Relaxed structures from a DFT study of Zr on Ti's site in BaTiO3 (P4mm)

They can include metastable forms and reference structures, such as a clean host or a free molecule. Learned potentials proposed many of the starting structures, and made any amorphous part.

A periodic cell (Ba12O36Ti11Zr), relaxed in r2SCAN:
60
Lattice="-3.972 -7.944 -4.1134 3.972 -7.944 4.1134 -7.944 3.972 4.1134" pbc="T T T"
Ti -5.996 -5.963 -2.167
O -1.985 -11.926 -1.996
O -3.969 -9.941 -2.013
O -1.983 -8.029 -1.993
O -5.964 -7.949 -1.999
O -7.955 -5.955 -2.008
O -4.056 -5.961 -2
O -1.982 -3.887 -1.993
Ba -7.931 -3.986 -0.051
Ba -3.999 -7.97 0.009
Ba -3.991 -3.947 0.002
O -2.001 -13.905 0.102
O -5.952 -9.927 0.114
O -1.98 -9.938 0.114
O -9.931 -5.966 0.104
O -5.965 -5.954 0.112
O -1.984 -5.957 0.113
O -5.943 -1.986 0.107
O -1.981 -1.972 0.122
Ti -5.97 -9.937 2.001
Ti -1.999 -9.939 1.957
Ti -9.933 -5.986 1.952
Ti -5.968 -5.958 1.954
Ti -1.993 -5.957 1.992
Zr -9.936 -1.987 2.026
Ti -5.932 -1.983 1.957
Ti -1.988 -1.984 1.97
O -5.952 -11.928 2.097
O -1.991 -11.909 2.111
O -7.951 -9.931 2.092
O -3.959 -9.927 2.093
O 0.004 -9.913 2.093
O -5.952 -7.934 2.101
O -1.983 -7.936 2.108
O 1.987 -7.93 2.11
O -7.934 -5.971 2.104
O -3.96 -5.961 2.101
O -0.002 -5.962 2.095
O -5.944 -3.973 2.109
O -1.981 -3.979 2.109
O -7.86 -1.989 2.113
O -3.957 -1.991 2.11
O -5.946 0.006 2.105
O -5.955 -9.933 4.101
Ba -7.965 -7.944 4.068
Ba -3.956 -7.936 4.067
Ba -0.009 -7.945 4.091
Ba -7.936 -3.987 4.106
Ba -3.957 -3.959 4.081
Ba -0.011 -3.973 4.089
Ba -7.929 0.019 4.109
Ba -3.974 -0.009 4.085
O -1.985 -5.96 4.206
O -5.956 -5.941 4.217
O -5.953 -1.987 4.225
Ti -1.999 -5.964 6.066
Ti -5.967 -5.935 6.065
Ti -5.962 -1.984 6.068
O -3.963 -5.943 6.209
Ba -3.991 -3.979 8.178

A periodic cell (Ba12O36Ti11Zr, charge +2), relaxed in r2SCAN:
60
Lattice="-3.972 -7.944 -4.1134 3.972 -7.944 4.1134 -7.944 3.972 4.1134" pbc="T T T"
Ti -6.181 -5.954 -2.099
O -1.998 -11.903 -2.01
O -3.971 -9.928 -1.998
O -5.967 -7.915 -1.95
O -2.103 -7.923 -1.976
O -3.375 -7.109 -2.018
O -7.971 -5.909 -2.02
Ba -0.021 -7.928 -0.008
Ba -7.935 -3.959 -0.046
Ba -3.972 -3.896 0.049
Ba -0.005 -3.906 0.009
O -1.982 -9.95 0.127
O -5.959 -9.924 0.137
O -9.956 -5.963 0.103
O -5.925 -5.934 0.062
O -1.979 -5.895 0.102
O -5.92 -1.962 0.104
O -1.986 -1.942 0.147
O -1.917 -13.907 0.19
Ba -4.034 -8.022 0.201
Ti -9.969 -6.065 1.946
Ti -5.963 -5.921 1.941
Ti -5.876 -1.959 1.942
Ti -6.036 -9.968 2.016
Ti -2.005 -9.916 1.973
Ti -1.996 -5.89 1.983
Ti -1.956 -1.898 1.988
Zr -9.769 -1.801 2.006
O -1.839 -11.998 2.148
O -5.983 -11.911 2.106
O 1.881 -11.783 2.113
O -3.915 -9.981 2.131
O -7.954 -9.905 2.088
O 0.018 -9.864 2.091
O -6.005 -7.866 2.106
O -1.974 -7.945 2.098
O 1.972 -7.905 2.069
O -8.019 -5.851 2.079
O -3.977 -5.933 2.093
O 0.014 -5.937 2.108
O -1.972 -3.984 2.117
O -5.94 -3.944 2.093
O -7.826 -1.975 2.107
O -3.954 -1.972 2.116
O -5.935 0.034 2.096
Ba -7.994 -7.9 4.043
Ba -3.946 -7.897 4.001
O -5.951 -9.865 4.097
Ba -0.006 -7.914 4.077
Ba -3.968 -3.934 4.054
Ba -0.034 -3.949 4.112
Ba -3.966 -0.003 4.1
O -5.987 -5.909 4.183
O -1.997 -5.945 4.201
O -5.967 -1.951 4.23
Ti -2.099 -5.978 6.047
Ti -6.046 -5.879 6.014
Ti -5.998 -1.995 6.05
O -3.985 -5.978 6.158
Ba -4.038 -4.016 8.056

A periodic cell (Ba26O78Ti25Zr), relaxed in r2SCAN:
130
Lattice="11.9159 3.972 0 0 11.9159 -4.1134 3.972 0 12.3402" pbc="T T T"
Ti 1.983 9.894 -2.169
Ti 5.953 9.931 -2.164
Ti 9.919 9.93 -2.165
Ti 9.931 13.902 -2.165
O 1.986 7.928 -2.004
O 5.963 7.942 -2.011
O 3.982 9.913 -2.012
O 7.946 9.923 -2.011
O 11.913 9.928 -2.013
O 1.985 11.828 -1.994
O 5.973 11.908 -2.011
O 9.924 11.912 -2.013
O 7.958 13.896 -2.003
O 11.91 13.884 -2.012
Ba 3.983 3.986 -0.054
Ba 11.896 7.96 -0.055
O 1.983 1.984 -0.016
Ba 7.939 3.973 -0.04
Ba 3.974 7.942 -0.034
Ba 7.937 7.947 -0.036
Ba 4.001 11.891 -0.008
Ba 7.945 11.913 -0.027
Ba 11.906 11.911 -0.033
O 5.974 1.985 0.103
O 1.984 5.972 0.105
O 5.958 5.961 0.107
O 9.91 5.958 0.097
O 1.985 9.921 0.12
O 5.959 9.929 0.116
O 9.923 9.931 0.108
O 9.927 13.9 0.117
Ti 5.989 1.984 1.946
Ti 1.979 5.987 1.944
Ti 9.89 5.956 1.941
Zr 1.983 1.984 2.013
Ti 5.947 5.959 1.952
Ti 1.983 9.929 1.957
Ti 5.96 9.924 1.964
Ti 9.923 9.927 1.951
Ti 9.92 13.893 1.962
O 4.058 1.985 2.118
O 5.971 3.979 2.101
O 9.913 3.966 2.098
O 1.985 4.058 2.121
O 3.978 5.976 2.104
O 7.929 5.965 2.11
O 11.826 5.96 2.116
O 5.96 7.949 2.106
O 1.986 7.962 2.118
O 9.912 7.954 2.101
O 3.976 9.936 2.106
O 7.942 9.938 2.109
O 11.908 9.948 2.102
O 5.955 11.916 2.111
O 9.924 11.92 2.109
O 11.916 13.908 2.104
Ba 11.884 3.948 4.102
Ba 4 3.996 4.106
Ba 7.939 3.97 4.089
Ba 3.971 7.95 4.086
Ba 7.936 7.945 4.085
Ba 11.884 7.966 4.101
Ba 3.977 11.918 4.091
Ba 7.934 11.919 4.088
Ba 11.911 11.921 4.083
O 1.984 1.986 4.232
O 5.968 1.985 4.243
O 5.956 5.96 4.232
O 9.914 5.958 4.236
O 5.957 9.923 4.224
O 9.927 9.931 4.228
O 13.9 9.939 4.233
O 9.934 13.9 4.221
O 13.901 13.906 4.225
Ti 5.958 1.983 6.086
Ti 5.955 5.964 6.077
Ti 9.917 5.954 6.073
Ti 13.898 5.958 6.104
Ti 5.95 9.928 6.069
Ti 9.922 9.931 6.071
Ti 13.896 9.933 6.068
Ti 9.924 13.9 6.064
Ti 13.893 13.902 6.065
O 3.967 1.987 6.219
O 7.947 1.988 6.228
O 5.955 3.975 6.223
O 9.929 3.972 6.222
O 13.901 3.979 6.22
O 3.971 5.957 6.221
O 7.942 5.959 6.227
O 11.918 5.959 6.216
O 5.957 7.943 6.22
O 9.931 7.946 6.22
O 13.901 7.942 6.218
O 3.971 9.928 6.219
O 7.946 9.928 6.22
O 11.915 9.928 6.216
O 5.956 11.902 6.211
O 9.931 11.915 6.219
O 13.9 11.918 6.221
O 11.919 13.901 6.214
Ba 3.976 3.967 8.204
Ba 7.936 3.964 8.202
Ba 11.909 3.97 8.199
Ba 3.966 7.94 8.193
Ba 7.944 7.941 8.195
Ba 11.91 7.947 8.198
Ba 3.955 11.9 8.174
Ba 7.956 11.9 8.177
Ba 11.916 11.912 8.192
O 5.955 1.985 8.342
O 5.956 5.962 8.332
O 9.929 5.959 8.334
O 13.894 5.958 8.322
O 5.956 9.913 8.329
O 9.931 9.929 8.332
O 13.898 9.928 8.334
O 13.898 13.901 8.332
Ti 5.951 1.982 10.218
Ti 5.953 5.951 10.176
Ti 9.928 5.963 10.175
Ti 13.894 5.958 10.175
O 3.956 1.985 10.318
O 7.957 1.984 10.321
O 5.957 3.982 10.322
O 9.932 3.974 10.33
O 13.899 3.974 10.329
O 7.948 5.958 10.328
O 11.915 5.958 10.322
O 13.898 7.943 10.327

A periodic cell (Ba12O36Ti11Zr), relaxed in HSE06:
60
Lattice="-3.972 -7.944 -4.1134 3.972 -7.944 4.1134 -7.944 3.972 4.1134" pbc="T T T"
Ti -5.997 -5.964 -2.183
O -1.984 -11.927 -1.992
O -3.968 -9.95 -2.006
O -1.98 -8.033 -1.981
O -5.969 -7.948 -1.997
O -7.951 -5.955 -2.003
O -4.058 -5.958 -1.991
O -1.978 -3.883 -1.983
Ba -7.939 -3.984 -0.066
Ba -4.011 -7.978 -0.01
Ba -4 -3.948 -0.017
O -2.003 -13.901 0.132
O -5.955 -9.931 0.145
O -1.98 -9.94 0.14
O -9.929 -5.975 0.132
O -5.968 -5.952 0.142
O -1.984 -5.955 0.126
O -5.939 -1.982 0.131
O -1.983 -1.976 0.15
Ti -2 -9.942 1.934
Ti -9.94 -5.985 1.935
Ti -5.976 -5.959 1.937
Ti -5.939 -1.985 1.935
Ti -5.976 -9.938 1.981
Ti -1.998 -5.961 1.959
Zr -9.938 -1.991 2.01
Ti -1.991 -1.982 1.95
O -5.951 -11.927 2.1
O -1.995 -11.905 2.115
O -7.948 -9.931 2.102
O -3.952 -9.924 2.098
O 0.01 -9.912 2.102
O -5.948 -7.932 2.104
O -1.982 -7.933 2.109
O 1.991 -7.93 2.121
O -7.931 -5.974 2.111
O -3.955 -5.96 2.104
O -0.001 -5.957 2.101
O -5.937 -3.973 2.11
O -1.984 -3.98 2.111
O -7.854 -1.984 2.124
O -3.955 -1.992 2.115
O -5.938 0.008 2.105
Ba -7.962 -7.935 4.048
Ba -3.963 -7.932 4.043
O -5.956 -9.931 4.113
Ba -0.005 -7.942 4.066
Ba -7.925 -3.995 4.093
Ba -3.964 -3.963 4.072
Ba -0.018 -3.967 4.076
Ba -7.925 0.025 4.094
Ba -3.965 -0.009 4.073
O -1.983 -5.961 4.228
O -5.952 -5.941 4.246
O -5.95 -1.982 4.255
Ti -2.002 -5.963 6.041
Ti -5.971 -5.936 6.046
Ti -5.968 -1.988 6.052
O -3.953 -5.945 6.217
Ba -3.989 -3.985 8.164

A periodic cell (Ba12O36Ti11Zr, charge +1, net moment 1 μB), relaxed in HSE06:
60
Lattice="-3.972 -7.944 -4.1134 3.972 -7.944 4.1134 -7.944 3.972 4.1134" pbc="T T T"
Ti -6.008 -5.829 -2.206
O -1.995 -11.909 -1.997
O -4.003 -9.902 -2.005
O -1.974 -8.034 -1.98
O -5.97 -7.939 -1.993
O -7.899 -5.999 -1.999
O -4.088 -6.042 -1.992
O -1.999 -3.898 -1.994
Ba -7.951 -3.979 -0.054
Ba -4.018 -7.984 0.024
Ba -4.006 -3.955 -0.018
O -2.001 -13.869 0.111
O -1.983 -9.932 0.143
O -9.929 -5.967 0.137
O -1.99 -5.962 0.126
O -5.925 -1.976 0.132
O -1.976 -2.003 0.133
O -5.949 -9.941 0.156
O -5.962 -5.936 0.154
Ti -2.026 -9.903 1.931
Ti -9.928 -5.972 1.932
Ti -5.974 -5.954 1.938
Ti -1.981 -2.118 1.931
Ti -5.951 -1.976 1.93
Ti -6.008 -9.946 1.989
Ti -2.011 -6.004 1.959
Zr -9.948 -1.999 2.009
O -5.924 -11.94 2.104
O -1.977 -11.906 2.109
O -7.931 -9.927 2.102
O -3.919 -9.923 2.109
O 0.02 -9.907 2.101
O -5.94 -7.925 2.102
O -1.974 -7.93 2.105
O 1.997 -7.926 2.126
O -7.928 -5.963 2.111
O -3.935 -5.962 2.106
O 0.001 -5.956 2.095
O -5.904 -3.951 2.115
O -1.983 -3.981 2.104
O -7.855 -1.986 2.111
O -3.903 -1.933 2.116
O -5.932 0.005 2.109
Ba -7.952 -7.921 4.026
O -5.961 -9.94 4.115
Ba -3.984 -7.934 4.057
Ba -0.003 -7.94 4.058
Ba -7.915 -3.99 4.084
Ba -3.98 -3.966 4.093
Ba -0.031 -3.957 4.072
Ba -7.912 0.011 4.073
Ba -3.983 -0.009 4.12
O -1.973 -5.967 4.224
O -5.954 -5.938 4.248
O -5.948 -1.978 4.26
Ti -2.036 -5.976 6.034
Ti -6.015 -5.945 6.05
Ti -5.998 -1.986 6.057
O -3.93 -5.954 6.208
Ba -3.985 -3.989 8.135

A periodic cell (Ba12O36Ti11Zr, charge +2), relaxed in HSE06:
60
Lattice="-3.972 -7.944 -4.1134 3.972 -7.944 4.1134 -7.944 3.972 4.1134" pbc="T T T"
Ti -6.209 -5.939 -2.116
O -1.997 -11.9 -2.006
O -3.977 -9.938 -1.982
O -2.116 -7.912 -1.961
O -3.338 -7.122 -2.016
O -5.986 -7.914 -1.939
Ba -7.941 -3.961 -0.06
Ba 0.009 -3.893 0.013
O -1.978 -9.956 0.145
O -9.958 -5.971 0.135
O -5.933 -5.937 0.082
O -1.968 -5.884 0.1
Ba -3.977 -3.881 0.053
O -5.91 -1.962 0.125
O -1.93 -13.912 0.214
O -5.964 -9.926 0.177
Ba -4.046 -8.038 0.19
O -1.987 -1.934 0.182
Ti -2.007 -9.9 1.946
Ti -9.968 -6.082 1.931
Ti -5.971 -5.931 1.911
Ti -2.005 -5.871 1.935
Ti -5.87 -1.968 1.92
Ti -6.059 -9.994 2.01
Ti -1.953 -1.874 1.972
Zr -9.743 -1.801 1.981
O -4.003 -13.85 2.091
O -5.984 -11.902 2.115
O 1.892 -11.783 2.127
O -3.889 -9.978 2.128
O -7.95 -9.908 2.105
O 0.033 -9.868 2.095
O -1.979 -7.949 2.087
O 1.978 -7.907 2.087
O -5.999 -7.846 2.101
O -8.019 -5.854 2.083
O -3.971 -5.932 2.082
O 0.014 -5.938 2.11
O -1.979 -3.993 2.117
O -5.933 -3.945 2.09
O -7.81 -1.974 2.117
O -3.955 -1.976 2.125
O -5.931 0.039 2.095
O -1.834 -12.008 2.157
Ba -7.996 -7.895 4.014
Ba -3.948 -7.882 3.964
Ba -0.023 -7.915 4.047
Ba -3.977 -3.944 4.041
O -5.932 -9.849 4.101
Ba -7.957 -3.961 4.098
Ba -0.048 -3.944 4.092
Ba -3.976 -0.019 4.097
O -5.99 -5.905 4.212
O -2.003 -5.946 4.218
O -5.965 -1.958 4.265
Ti -2.115 -5.995 6.019
Ti -6.05 -5.879 5.996
Ti -6.012 -2.01 6.04
O -3.972 -5.969 6.175
Ba -4.025 -4.011 8.073

A periodic cell (Ba12O36Ti11Zr, charge +2), relaxed in DD-RSH-CAM:
60
Lattice="-3.972 -7.944 -4.1134 3.972 -7.944 4.1134 -7.944 3.972 4.1134" pbc="T T T"
Ti -6.224 -5.945 -2.112
O -2.001 -11.9 -2.002
O -3.978 -9.937 -1.984
O -2.086 -7.915 -1.963
O -3.299 -7.131 -2.013
O -7.987 -5.909 -2.018
O -5.987 -7.915 -1.937
Ba -7.944 -3.954 -0.062
Ba -3.978 -3.88 0.042
Ba 0.011 -3.898 0.012
O -5.948 -5.936 0.085
O -1.961 -5.881 0.11
O -5.902 -1.961 0.127
O -1.941 -13.915 0.23
O -1.978 -9.959 0.155
O -5.968 -9.924 0.193
Ba -4.047 -8.037 0.18
O -9.965 -5.973 0.155
O -1.985 -1.933 0.198
Ti -2.008 -9.898 1.946
Ti -9.967 -6.085 1.938
Ti -5.973 -5.931 1.906
Ti -2.002 -5.871 1.932
Ti -5.873 -1.965 1.912
Ti -6.065 -9.995 2.017
Ti -1.959 -1.879 1.975
Zr -9.731 -1.795 1.981
O -5.987 -11.898 2.115
O 1.905 -11.777 2.12
O -3.886 -9.974 2.124
O -7.953 -9.908 2.11
O 0.033 -9.87 2.09
O -1.978 -7.951 2.08
O 1.971 -7.905 2.082
O -5.994 -7.839 2.098
O -8.018 -5.86 2.084
O -3.967 -5.933 2.07
O 0.014 -5.941 2.107
O -1.981 -3.996 2.114
O -5.93 -3.945 2.079
O -7.801 -1.97 2.114
O -3.958 -1.972 2.124
O -5.936 0.04 2.09
O -1.858 -12.017 2.158
Ba -7.992 -7.892 4.014
Ba -3.946 -7.884 3.952
Ba -0.026 -7.915 4.04
Ba -3.977 -3.944 4.035
O -5.928 -9.847 4.104
Ba -7.95 -3.964 4.094
Ba -0.056 -3.942 4.087
Ba -3.983 -0.02 4.105
O -5.986 -5.9 4.215
O -2.009 -5.947 4.231
O -5.963 -1.96 4.269
Ti -2.113 -5.994 6.02
Ti -6.045 -5.878 5.99
Ti -6.014 -2.008 6.033
O -3.971 -5.965 6.174
Ba -4.031 -4.011 8.069

A periodic cell (Ba12O36Ti11Zr), relaxed in DD-RSH-CAM:
60
Lattice="-3.972 -7.944 -4.1134 3.972 -7.944 4.1134 -7.944 3.972 4.1134" pbc="T T T"
Ti -5.997 -5.965 -2.187
O -1.984 -11.926 -1.995
O -3.968 -9.948 -2.006
O -1.981 -8.035 -1.985
O -5.968 -7.948 -1.998
O -7.949 -5.955 -2.004
O -4.059 -5.958 -1.993
O -1.979 -3.881 -1.987
Ba -7.937 -3.986 -0.071
Ba -4.01 -7.977 -0.012
Ba -4 -3.947 -0.019
O -2.003 -13.903 0.141
O -9.93 -5.975 0.143
O -1.984 -5.955 0.136
O -5.938 -1.983 0.141
O -5.955 -9.93 0.157
O -1.98 -9.94 0.15
O -5.967 -5.953 0.152
O -1.982 -1.976 0.16
Ti -2.002 -9.941 1.932
Ti -9.941 -5.985 1.933
Ti -5.975 -5.959 1.933
Ti -5.94 -1.985 1.931
Ti -1.994 -1.984 1.947
Ti -5.977 -9.938 1.98
Ti -1.999 -5.96 1.954
Zr -9.939 -1.99 2.005
O -5.951 -11.927 2.099
O -1.994 -11.905 2.114
O -7.946 -9.931 2.102
O -3.951 -9.924 2.099
O 0.011 -9.911 2.101
O -5.948 -7.932 2.104
O -1.982 -7.933 2.107
O 1.99 -7.93 2.117
O -7.929 -5.973 2.11
O -3.954 -5.961 2.104
O 0 -5.958 2.099
O -5.937 -3.973 2.109
O -1.983 -3.98 2.11
O -7.851 -1.985 2.122
O -3.955 -1.992 2.116
O -5.939 0.009 2.104
Ba -7.965 -7.937 4.044
Ba -3.961 -7.932 4.039
O -5.956 -9.931 4.121
Ba -0.007 -7.942 4.064
Ba -7.927 -3.994 4.089
Ba -3.963 -3.963 4.066
Ba -0.017 -3.968 4.072
Ba -7.926 0.025 4.09
Ba -3.968 -0.009 4.069
O -1.983 -5.961 4.237
O -5.954 -5.94 4.255
O -5.951 -1.983 4.266
Ti -2.001 -5.963 6.037
Ti -5.971 -5.936 6.043
Ti -5.968 -1.987 6.049
O -3.951 -5.944 6.215
Ba -3.991 -3.984 8.159

A periodic cell (Ba12O36Ti11Zr, charge +1, net moment 1 μB), relaxed in DD-RSH-CAM:
60
Lattice="-3.972 -7.944 -4.1134 3.972 -7.944 4.1134 -7.944 3.972 4.1134" pbc="T T T"
Ti -6.006 -5.804 -2.208
O -1.993 -11.91 -2.001
O -4.012 -9.909 -2.005
O -1.976 -8.038 -1.982
O -5.968 -7.938 -1.992
O -7.888 -5.993 -2.001
O -4.095 -6.032 -1.994
O -1.996 -3.894 -1.998
Ba -7.956 -3.979 -0.057
Ba -4.021 -7.984 0.025
Ba -4.012 -3.956 -0.022
O -2.001 -13.86 0.119
O -9.93 -5.972 0.148
O -1.989 -5.966 0.13
O -5.923 -1.977 0.142
O -1.975 -2.013 0.143
O -5.95 -9.942 0.165
O -1.983 -9.926 0.153
O -5.964 -5.935 0.162
Ti -2.023 -9.898 1.932
Ti -9.94 -5.97 1.934
Ti -5.98 -5.956 1.937
Ti -1.987 -2.141 1.93
Ti -5.947 -1.977 1.931
Ti -6.009 -9.945 1.986
Ti -2.014 -6.006 1.95
Zr -9.954 -2.003 2.002
O -5.93 -11.938 2.101
O -1.98 -11.895 2.106
O -7.927 -9.928 2.102
O -3.911 -9.917 2.107
O 0.025 -9.904 2.1
O -5.942 -7.923 2.104
O -1.974 -7.929 2.102
O 1.998 -7.926 2.126
O -7.931 -5.964 2.107
O -3.932 -5.965 2.103
O 0.001 -5.958 2.094
O -5.909 -3.954 2.109
O -1.984 -3.989 2.098
O -7.85 -1.986 2.107
O -3.898 -1.942 2.115
O -5.929 0.005 2.108
Ba -7.95 -7.917 4.023
O -5.961 -9.939 4.11
Ba -3.986 -7.932 4.057
Ba 0.001 -7.94 4.059
Ba -7.909 -3.99 4.078
Ba -3.987 -3.966 4.088
Ba -0.035 -3.954 4.067
Ba -7.906 0.009 4.067
Ba -3.987 -0.011 4.119
O -1.972 -5.968 4.231
O -5.954 -5.937 4.259
O -5.947 -1.979 4.275
Ti -2.027 -5.976 6.031
Ti -6.012 -5.945 6.051
Ti -6.001 -1.988 6.063
O -3.918 -5.954 6.206
Ba -3.986 -3.993 8.134
